Computed properties of Pb2Ge2S3Te3 (Cm)

Pb2Ge2S3Te3 was built from Pb2Si2Se3Te3 (Cm; itself made from Sb2Te3 by substitution) by replacing Si by Ge, then replacing Se by S.

The geometry is from LDA (420 eV cutoff) under symmetry constraints. Single-point runs followed with r2SCAN.

Computing times, on virtual CPUs of a shared Intel Xeon (Granite Rapids) server
Method | k-points | One run
LDA | 7×4×7 | 2.4 min on 2 CPUs
r2SCAN | 7×4×7 | 4.1 min on 1 CPU
One run is the wall time to compute the 10-atom cell from scratch, at fixed geometry with those k-points, plus any analysis of its bands, orbitals and charges, which differs between methods.

A machine-learned potential finds that this structure, once disturbed, distorts and gains at least 51 meV per atom. The density of states is a broadened average over interpolated bands, and can be 20% or more from the value at the Fermi level itself. The formation energy's elemental references include the S8 molecule.

The crystal is monoclinic (Cm). Its primitive cell in POSCAR format:
Pb2Ge2S3Te3
1.0
0.7804 -3.6507 0
-1.5444 -0.3301 -6.7752
9.2172 3.879 -0.2786
Ge S Te Pb
2 3 3 2
Direct
0.3915 0.8283 0.783
0.1284 0.6738 0.2568
0.1789 0.4072 0.3578
0.9783 0.9806 0.9565
0.6831 0.8739 0.3662
0.3041 0.0821 0.6083
0.8145 0.5995 0.6289
0.5189 0.5636 0.0378
0.9126 0.3117 0.8252
0.5897 0.1793 0.1794

Property | LDA | r2SCAN
Formation energy (eV/atom) | −0.168 | n/a
Volume per atom (Å³) | 25.01 | n/a
Density of states within 0.4 eV of E_F (states/eV per atom) | 0.45 | 0.38

It has no band gap in LDA, and the states at the Fermi level are mainly Te p and S p. The machine-learned potential PET-MAD-S 1.6 has no result, as it relaxes the crystal to another structure.